HfWO5 (Cm)

The starting structure is that of Nb2O5 (C2/m), with Nb replaced by equal parts of Hf and W in one ordered arrangement.

Structure relaxed by PBEsol in the program VASP. Relaxed separately: the machine-learned potential PET-OMAD-S.

Computing times, on virtual CPUs of a shared server
Method | k-points | One run
PBEsol (VASP) | 7×7×6 | 4.3 min on 1 CPU
PET-OMAD-S | n/a | under 1 s on 1 CPU
One run is the wall time to compute the 7-atom cell from scratch, at fixed geometry with those k-points, plus any analysis of its bands, orbitals and charges, which differs between methods.

A machine-learned potential finds that this structure, once disturbed, distorts and gains at least 7 meV per atom. Spin-orbit coupling is left out of the properties listed below, though the crystal holds W.

The crystal is monoclinic, Cm (No. 8), with a = 13.208 Å, b = 3.835 Å, c = 3.904 Å, β = 90.3°. Its sites are O 2a (0.8708, 0, 0.481), 2a (0.1504, 0, 0.506), 2a (0.0120, 0, 0.994), 2a (0.6711, 0, 0.002), 2a (0.2973, 0, 0.987); Hf 2a (0.8523, 0, 0.979); W 2a (0.1462, 0, 0.050). Hf has 6 O at 1.96 to 2.40 Å; W has 6 O at 1.78 to 2.12 Å.

Method | Band gap (eV) | Formation energy (eV/atom) | Volume per atom (Å³) | Highest TO phonon at Γ (cm⁻¹)
PBEsol | 0.81 | −2.703 | 14.12 | 907
PET-OMAD-S | n/a | n/a | 14.10 | 898

In PBEsol the gap is indirect; the valence edge is mainly O p; the conduction edge is mainly W d.

At 0 K, PBEsol finds no imaginary vibration at the zone centre, though PET-OMAD-S finds it unstable against strain.